Relaxed structures: Sr2ZnO2ClBr

In Sr2ZnO2ClBr, every Sr atom was replaced by Ca or Ba. Each began in the structure of Sr2ZnO2ClBr, and the atoms and the lattice relaxed within its symmetry.

Sr2ZnO2ClBr (I4mm), relaxed in GAM (VASP):
{"group": "I4mm", "cell": {"a": 4.148, "c": 16.778}, "sites": [["Br", "2a", 0, 0, 0.5859], ["Cl", "2a", 0, 0, 0.2326], ["O", "4b", 0, 0.5, 0.4004], ["Sr", "2a", 0, 0, 0.7981], ["Sr", "2a", 0, 0, 0.9975], ["Zn", "2a", 0, 0, 0.398]]}

Sr2ZnO2ClBr (I4mm), relaxed in r2SCAN+D3(BJ)-ATM (our DFT code):
{"group": "I4mm", "cell": {"a": 4.063, "c": 15.944}, "sites": [["Br", "2a", 0, 0, 0.5868], ["Cl", "2a", 0, 0, 0.2289], ["O", "4b", 0, 0.5, 0.4006], ["Sr", "2a", 0, 0, 0.0009], ["Sr", "2a", 0, 0, 0.7969], ["Zn", "2a", 0, 0, 0.3983]]}

Sr2ZnO2ClBr (I4mm), relaxed in vdW-DF-C09 (SIESTA):
{"group": "I4mm", "cell": {"a": 4.069, "c": 15.658}, "sites": [["Br", "2a", 0, 0, 0.5877], ["Cl", "2a", 0, 0, 0.2254], ["O", "4b", 0, 0.5, 0.4008], ["Sr", "2a", 0, 0, 0.0033], ["Sr", "2a", 0, 0, 0.7959], ["Zn", "2a", 0, 0, 0.3991]]}

Ca2ZnO2ClBr (I4mm), unstable to distortion according to a learned potential, relaxed in PBEsol (our DFT code):
{"group": "I4mm", "cell": {"a": 3.94, "c": 15.429}, "sites": [["Br", "2a", 0, 0, 0.5856], ["Ca", "2a", 0, 0, 0.8012], ["Ca", "2a", 0, 0, 0.9961], ["Cl", "2a", 0, 0, 0.2296], ["O", "4b", 0, 0.5, 0.4009], ["Zn", "2a", 0, 0, 0.3987]]}

Ca2ZnO2ClBr (I4mm), unstable to distortion according to a learned potential, relaxed in GAM (VASP):
{"group": "I4mm", "cell": {"a": 4.022, "c": 16.717}, "sites": [["Br", "2a", 0, 0, 0.5796], ["Ca", "2a", 0, 0, 0.8062], ["Ca", "2a", 0, 0, 0.9909], ["Cl", "2a", 0, 0, 0.2364], ["O", "4b", 0, 0.5, 0.4005], ["Zn", "2a", 0, 0, 0.3989]]}

Ca2ZnO2ClBr (I4mm), unstable to distortion according to a learned potential, relaxed in vdW-DF-C09 (SIESTA):
{"group": "I4mm", "cell": {"a": 3.957, "c": 15.163}, "sites": [["Br", "2a", 0, 0, 0.5874], ["Ca", "2a", 0, 0, 0.7997], ["Ca", "2a", 0, 0, 0.9988], ["Cl", "2a", 0, 0, 0.226], ["O", "4b", 0, 0.5, 0.401], ["Zn", "2a", 0, 0, 0.3992]]}

Ba2ZnO2ClBr (I4mm), unstable to distortion according to a learned potential, relaxed in PBEsol (our DFT code):
{"group": "I4mm", "cell": {"a": 4.188, "c": 16.51}, "sites": [["Ba", "2a", 0, 0, 0.0039], ["Ba", "2a", 0, 0, 0.7937], ["Br", "2a", 0, 0, 0.5867], ["Cl", "2a", 0, 0, 0.2306], ["O", "4b", 0, 0.5, 0.4003], ["Zn", "2a", 0, 0, 0.3973]]}

Ba2ZnO2ClBr (I4mm), unstable to distortion according to a learned potential, relaxed in GAM (VASP):
{"group": "I4mm", "cell": {"a": 4.299, "c": 17.425}, "sites": [["Ba", "2a", 0, 0, 0.0011], ["Ba", "2a", 0, 0, 0.7942], ["Br", "2a", 0, 0, 0.5876], ["Cl", "2a", 0, 0, 0.233], ["O", "4b", 0, 0.5, 0.4001], ["Zn", "2a", 0, 0, 0.3968]]}

Ba2ZnO2ClBr (I4mm), unstable to distortion according to a learned potential, relaxed in r2SCAN+D3(BJ)-ATM (our DFT code):
{"group": "I4mm", "cell": {"a": 4.212, "c": 16.654}, "sites": [["Ba", "2a", 0, 0, 0.0043], ["Ba", "2a", 0, 0, 0.7936], ["Br", "2a", 0, 0, 0.5874], ["Cl", "2a", 0, 0, 0.2297], ["O", "4b", 0, 0.5, 0.4003], ["Zn", "2a", 0, 0, 0.3974]]}

Ba2ZnO2ClBr (I4mm), unstable to distortion according to a learned potential, relaxed in vdW-DF-C09 (SIESTA):
{"group": "I4mm", "cell": {"a": 4.213, "c": 16.316}, "sites": [["Ba", "2a", 0, 0, 0.0066], ["Ba", "2a", 0, 0, 0.7928], ["Br", "2a", 0, 0, 0.5874], ["Cl", "2a", 0, 0, 0.226], ["O", "4b", 0, 0.5, 0.4006], ["Zn", "2a", 0, 0, 0.3988]]}

Ca2ZnO2ClBr (I4mm), held on the lattice of Sr2ZnO2ClBr, relaxed in r2SCAN (our DFT code):
{"group": "I4mm", "cell": {"a": 4.072, "c": 16.174}, "sites": [["Br", "2a", 0, 0, 0.5786], ["Ca", "2a", 0, 0, 0.8059], ["Ca", "2a", 0, 0, 0.9914], ["Cl", "2a", 0, 0, 0.237], ["O", "4b", 0, 0.5, 0.4006], ["Zn", "2a", 0, 0, 0.3988]]}

Ca2ZnO2ClBr (I4mm), held on the lattice of Sr2ZnO2ClBr, relaxed in PBEsol (our DFT code):
{"group": "I4mm", "cell": {"a": 4.049, "c": 15.862}, "sites": [["Br", "2a", 0, 0, 0.5807], ["Ca", "2a", 0, 0, 0.8043], ["Ca", "2a", 0, 0, 0.9927], ["Cl", "2a", 0, 0, 0.2349], ["O", "4b", 0, 0.5, 0.4007], ["Zn", "2a", 0, 0, 0.3988]]}

Ca2ZnO2ClBr (I4mm), held on the lattice of Sr2ZnO2ClBr, relaxed in GAM (VASP):
{"group": "I4mm", "cell": {"a": 4.148, "c": 16.771}, "sites": [["Br", "2a", 0, 0, 0.5779], ["Ca", "2a", 0, 0, 0.807], ["Ca", "2a", 0, 0, 0.9897], ["Cl", "2a", 0, 0, 0.2387], ["O", "4b", 0, 0.5, 0.4005], ["Zn", "2a", 0, 0, 0.3986]]}

Ca2ZnO2ClBr (I4mm), held on the lattice of Sr2ZnO2ClBr, relaxed in vdW-DF-C09 (SIESTA):
{"group": "I4mm", "cell": {"a": 4.069, "c": 15.66}, "sites": [["Br", "2a", 0, 0, 0.5837], ["Ca", "2a", 0, 0, 0.8021], ["Ca", "2a", 0, 0, 0.9948], ["Cl", "2a", 0, 0, 0.2314], ["O", "4b", 0, 0.5, 0.4008], ["Zn", "2a", 0, 0, 0.3992]]}
